Relaxed structures: YPd2Al

In YPd2Al, every Pd atom was replaced by Zn or Pt. Each began in the structure of YPd2Al, and the atoms and the lattice relaxed within its symmetry.

YPd2Al (P63/mmc), relaxed in MS-PBEl (VASP):
{"group": "P6_3/mmc", "cell": {"a": 4.345, "c": 9.189}, "sites": [["Al", "2a", 0, 0, 0], ["Pd", "4f", "1/3", "2/3", 0.5767], ["Y", "2c", "1/3", "2/3", 0.25]]}

YPd2Al (P63/mmc), relaxed in r2SCAN+SOC (our DFT code):
{"group": "P6_3/mmc", "cell": {"a": 4.348, "c": 9.142}, "sites": [["Al", "2a", 0, 0, 0], ["Pd", "4f", "1/3", "2/3", 0.5775], ["Y", "2c", "1/3", "2/3", 0.25]]}

YZn2Al (P63/mmc), relaxed in PBEsol (our DFT code):
{"group": "P6_3/mmc", "cell": {"a": 4.326, "c": 9.063}, "sites": [["Al", "2a", 0, 0, 0], ["Y", "2c", "1/3", "2/3", 0.25], ["Zn", "4f", "1/3", "2/3", 0.5884]]}

YZn2Al (P63/mmc), relaxed in BLYP (VASP):
{"group": "P6_3/mmc", "cell": {"a": 4.423, "c": 9.553}, "sites": [["Al", "2a", 0, 0, 0], ["Y", "2c", "1/3", "2/3", 0.25], ["Zn", "4f", "1/3", "2/3", 0.5898]]}

YZn2Al (P63/mmc), relaxed in MS-PBEl (VASP):
{"group": "P6_3/mmc", "cell": {"a": 4.349, "c": 9.281}, "sites": [["Al", "2a", 0, 0, 0], ["Y", "2c", "1/3", "2/3", 0.25], ["Zn", "4f", "1/3", "2/3", 0.5824]]}

YZn2Al (P63/mmc), relaxed in r2SCAN+SOC (our DFT code):
{"group": "P6_3/mmc", "cell": {"a": 4.33, "c": 9.288}, "sites": [["Al", "2a", 0, 0, 0], ["Y", "2c", "1/3", "2/3", 0.25], ["Zn", "4f", "1/3", "2/3", 0.5848]]}

YZn2Al (P63/mmc), relaxed in HSE06 (our DFT code):
{"group": "P6_3/mmc", "cell": {"a": 4.382, "c": 9.219}, "sites": [["Al", "2a", 0, 0, 0], ["Y", "2c", "1/3", "2/3", 0.25], ["Zn", "4f", "1/3", "2/3", 0.5886]]}

YPt2Al (P63/mmc), relaxed in PBEsol (our DFT code):
{"group": "P6_3/mmc", "cell": {"a": 4.304, "c": 9.092}, "sites": [["Al", "2a", 0, 0, 0], ["Pt", "4f", "1/3", "2/3", 0.5831], ["Y", "2c", "1/3", "2/3", 0.25]]}

YPt2Al (P63/mmc), relaxed in BLYP (VASP):
{"group": "P6_3/mmc", "cell": {"a": 4.387, "c": 9.545}, "sites": [["Al", "2a", 0, 0, 0], ["Pt", "4f", "1/3", "2/3", 0.5839], ["Y", "2c", "1/3", "2/3", 0.25]]}

YPt2Al (P63/mmc), relaxed in MS-PBEl (VASP):
{"group": "P6_3/mmc", "cell": {"a": 4.317, "c": 9.203}, "sites": [["Al", "2a", 0, 0, 0], ["Pt", "4f", "1/3", "2/3", 0.5811], ["Y", "2c", "1/3", "2/3", 0.25]]}

YPt2Al (P63/mmc), relaxed in r2SCAN+SOC (our DFT code):
{"group": "P6_3/mmc", "cell": {"a": 4.311, "c": 9.224}, "sites": [["Al", "2a", 0, 0, 0], ["Pt", "4f", "1/3", "2/3", 0.5816], ["Y", "2c", "1/3", "2/3", 0.25]]}

YPt2Al (P63/mmc), relaxed in HSE06 (our DFT code):
{"group": "P6_3/mmc", "cell": {"a": 4.317, "c": 9.203}, "sites": [["Al", "2a", 0, 0, 0], ["Pt", "4f", "1/3", "2/3", 0.5816], ["Y", "2c", "1/3", "2/3", 0.25]]}

YZn2Al (P63/mmc), held on the lattice of YPd2Al, relaxed in r2SCAN (our DFT code):
{"group": "P6_3/mmc", "cell": {"a": 4.349, "c": 9.139}, "sites": [["Al", "2a", 0, 0, 0], ["Y", "2c", "1/3", "2/3", 0.25], ["Zn", "4f", "1/3", "2/3", 0.587]]}

YZn2Al (P63/mmc), held on the lattice of YPd2Al, relaxed in PBEsol (our DFT code):
{"group": "P6_3/mmc", "cell": {"a": 4.328, "c": 9.005}, "sites": [["Al", "2a", 0, 0, 0], ["Y", "2c", "1/3", "2/3", 0.25], ["Zn", "4f", "1/3", "2/3", 0.5892]]}

YZn2Al (P63/mmc), held on the lattice of YPd2Al, relaxed in BLYP (VASP):
{"group": "P6_3/mmc", "cell": {"a": 4.424, "c": 9.391}, "sites": [["Al", "2a", 0, 0, 0], ["Y", "2c", "1/3", "2/3", 0.25], ["Zn", "4f", "1/3", "2/3", 0.591]]}

YZn2Al (P63/mmc), held on the lattice of YPd2Al, relaxed in MS-PBEl (VASP):
{"group": "P6_3/mmc", "cell": {"a": 4.345, "c": 9.189}, "sites": [["Al", "2a", 0, 0, 0], ["Y", "2c", "1/3", "2/3", 0.25], ["Zn", "4f", "1/3", "2/3", 0.5895]]}

YZn2Al (P63/mmc), held on the lattice of YPd2Al, relaxed in r2SCAN+SOC (our DFT code):
{"group": "P6_3/mmc", "cell": {"a": 4.348, "c": 9.141}, "sites": [["Al", "2a", 0, 0, 0], ["Y", "2c", "1/3", "2/3", 0.25], ["Zn", "4f", "1/3", "2/3", 0.5869]]}

YZn2Al (P63/mmc), held on the lattice of YPd2Al, relaxed in HSE06 (our DFT code):
{"group": "P6_3/mmc", "cell": {"a": 4.355, "c": 9.14}, "sites": [["Al", "2a", 0, 0, 0], ["Y", "2c", "1/3", "2/3", 0.25], ["Zn", "4f", "1/3", "2/3", 0.5889]]}
